Orthorhombic BaPb6 from first principles

BaPb6 was built from NaSi6 (Cmcm) by replacing Si by Ge, then replacing Na by Ba, then replacing Ge by Pb.

Method
The geometry is from r2SCAN (our DFT code, 500 eV cutoff) under symmetry constraints. Values from the hybrid HSE06 (our DFT code) and PBEsol (our DFT code) follow a separate relaxation.

Computing times, on virtual CPUs of a shared AMD EPYC server
Method | k-points | One run
r2SCAN (our DFT code) | 8×8×3 | 2.4 min on 2 CPUs
r2SCAN (GPAW) | 8×8×3 | not given
PBEsol (our DFT code) | 8×8×3 | 90 s on 2 CPUs
r2SCAN+rVV10 (VASP) | 8×8×3 | not given
HSE06 (our DFT code) | 8×8×3 | 73 s on 16 CPUs
HSEsol (our DFT code) | 8×8×3 | 67 s on 16 CPUs
One run is the wall time to compute the 14-atom cell from scratch, at fixed geometry with those k-points, plus any analysis of its bands, orbitals and charges, which differs between methods.

The cell's proportions changed by 45% as it relaxed. HSE06 tends to make a metal's bands too wide and its moments too large, so a GGA is often nearer to measurement. The density of states is a broadened average over interpolated bands, and can be 20% or more from the value at the Fermi level itself.

Structure
The crystal is orthorhombic (Cmcm). Its primitive cell in POSCAR format:
BaPb6
1.0
2.5785 -8.3249 0
2.5785 8.3249 0
0 0 12.1616
Ba Pb
2 12
Direct
0.8308 0.1692 0.25
0.1692 0.8308 0.75
0.9433 0.0567 0.6144
0.0567 0.9433 0.3856
0.0567 0.9433 0.1144
0.9433 0.0567 0.8856
0.752 0.248 0.5728
0.248 0.752 0.4272
0.248 0.752 0.0728
0.752 0.248 0.9272
0.5513 0.4487 0.6085
0.4487 0.5513 0.3915
0.4487 0.5513 0.1085
0.5513 0.4487 0.8915

Properties
Formation energy (eV/atom): r2SCAN gives −0.192, HSE06 gives −0.127, PBEsol gives −0.101
Volume per atom (Å³): r2SCAN gives 37.29, HSE06 gives 37.14, PBEsol gives 35.86
Density of states within 0.4 eV of E_F (states/eV per atom): r2SCAN gives 0.44, HSE06 gives 0.41, PBEsol gives 0.49

It has no band gap in r2SCAN, and the states at the Fermi level are mainly Pb p. It has none in HSE06 or HSEsol either.

Stability
At 0 K, the machine-learned potential PET-OMAD-S finds it unstable, with imaginary vibration at the zone centre (down to 29i cm⁻¹).